Ba2PbTi3O9 (Cmm2)

This crystal was built from Ba2SrTi3O9 (Cmm2; itself made from BaTiO3 by substitution) by replacing Sr by Pb.

Method
We optimised the atoms and lattice with plane-wave PBEsol in VASP, keeping the symmetry. For comparison we relaxed it with LDA+U (Quantum ESPRESSO; U = 3.5 eV on Ti 3d with atomic projectors) and local-orbital PBE+U (SIESTA; U = 3 eV on Ti 3d).

Computing times, on virtual CPUs of a shared server
Method | k-points | One run
PBEsol (VASP) | 5×5×7 | not given
LDA+U (Quantum ESPRESSO) | 5×5×7 | 3.2 min on 8 CPUs
PBE+U (SIESTA) | 5×5×7 | not given
One run is the wall time to compute the 15-atom cell from scratch, at fixed geometry with those k-points, plus any analysis of its bands, orbitals and charges, which differs between methods.

Spin-orbit coupling is left out of the properties listed below, though the crystal holds Pb. A review of the runs doubts the volume per atom and band gap from LDA+U (Quantum ESPRESSO) and PBE+U (SIESTA), as this method may have relaxed the cell to another structure than the given one.

Structure
The crystal is orthorhombic (Cmm2). Its primitive cell in POSCAR format:
Ba2PbTi3O9
1.0
0 2.7886 -8.3638
0 2.7886 8.3638
4.0859 0 0
O Ti Pb Ba
9 3 1 2
Direct
0.8322 0.6666 0.9505
0.3334 0.1678 0.9505
0 0 0.4539
0.5 0 0.9384
0 0.5 0.9384
0.6659 0.3341 0.4532
0.1678 0.3334 0.9505
0.6666 0.8322 0.9505
0.3341 0.6659 0.4532
0 0 0.8969
0.666 0.334 0.8991
0.334 0.666 0.8991
0.5 0.5 0.3471
0.1663 0.8337 0.4195
0.8337 0.1663 0.4195

Ti has 6 O at 1.81 to 2.28 Å; Pb has 8 O at 2.55 to 2.82 Å.

Properties
Method | Band gap (eV) | Formation energy (eV/atom) | Volume per atom (Å³) | Harmonic-mean hole mass (m_e)
PBEsol | 1.83 | −2.950 | 12.71 | 0.82
LDA+U | 2.08 | n/a | 12.28 | n/a
PBE+U | 2.11 | n/a | 13.14 | n/a

In PBEsol the gap is indirect; the valence edge is mainly O p and Pb s; the conduction edge is mainly Ti d.

Stability
At 0 K, the machine-learned potential MACE-MPA-0 finds no imaginary vibration in a supercell of 30 atoms.